Cs2CN2 (C2/m)

Cs2CN2 was derived from Na2CN2 (C2/m) by replacing Na by Cs.

How was it computed?
VASP relaxed the cell in HSE06, with PBE PAW potentials (C, N, Cs_sv), a 520 eV cutoff, Gaussian smearing of 0.02 eV, 25% exact exchange screened at 0.2 1/Å, and energies, forces and stresses corrected to twice the k-points along each axis by r2SCAN's change. That geometry also served for mBJ (VASP). A copy was also relaxed with r2SCAN (VASP) and the machine-learned potential MACE-MPA-0.

Computing times, on virtual CPUs of a shared AMD EPYC server
Method | k-points | One run
HSE06 (VASP) | 5×5×4 | 5.3 min on 12 CPUs
r2SCAN (VASP) | 7×7×5 | 3.3 min on 1 CPU
mBJ (VASP) | 7×7×5 | 3.1 min on 1 CPU
SCAN+rVV10 (VASP) | 7×7×5 | 3.9 min on 1 CPU
r2SCAN0 (VASP) | 4×4×3 | 1.7 min on 12 CPUs
HSE06+BSE (VASP) | 6×6×4 | 17 min on 16 CPUs
MACE-MPA-0 | n/a | under 1 s on 1 CPU
One run is the wall time to compute the 5-atom cell from scratch, at fixed geometry with those k-points, plus any analysis of its bands, orbitals and charges, which differs between methods. Semilocal runs correct the energies, forces and stresses of HSE06 (VASP) and r2SCAN0 (VASP) for a coarse k-mesh, and a single run's time leaves them out. The time of a method with +BSE in its name includes its semilocal bands and screening, but not the run whose gap it borrows.

The formation energy's elemental references include diamond-cubic C.

What does the calculation predict?
Property | HSE06 | r2SCAN | MACE-MPA-0 | mBJ
Band gap (eV) | 3.82 | 3.02 | n/a | 4.22
Formation energy (eV/atom) | −0.451 | −0.609 | −0.507 | n/a
Volume per atom (Å³) | 24.66 | 24.27 | 25.62 | n/a
Harmonic-mean electron mass (m_e) | n/a | 0.869 | n/a | 0.972
Highest TO phonon at Γ (cm⁻¹) | n/a | 2009 | 1993 | n/a

In HSE06 the gap is indirect; the conduction edge is mainly Cs d. Excitons were added by the Bethe-Salpeter equation (HSE06+BSE, in VASP), on PBEsol bands moved rigidly to the gap of HSE06. In tests, such excitons' binding energies lay up to 35% above those of published calculations. The ions are held still. In a polar crystal their screening weakens the real binding, at times severalfold if it is well under 1 eV. The equation's k-mesh and limited bands can put its refractive index 5% off, or 10% near the absorption edge. HSE06's gap is often 1 to 3 eV too narrow in a wide-gap crystal, and about 1 eV in a thin film, which puts the excitons too low by as much, and an index up to 15% too high. In HSE06+BSE, the lowest direct exciton's binding energy is 0.73 eV and the mean refractive index at 589 nm is 1.97. The binding energy counts from the smallest direct gap, and that exciton is dark or weak.

What is known of its stability?
At 0 K, PBEsol in the program VASP finds almost no stiffness against one strain.

Where are the atoms?
The crystal is monoclinic (C2/m). Its primitive cell in fractional coordinates:
a, b, c = 4.538, 4.538, 6.314 Å; α, β, γ = 103.05°, 103.05°, 89.19°
C 0 0 0
N 0.1451 0.1451 0.1829
N 0.8549 0.8549 0.8171
Cs 0.3175 0.3175 0.7094
Cs 0.6825 0.6825 0.2906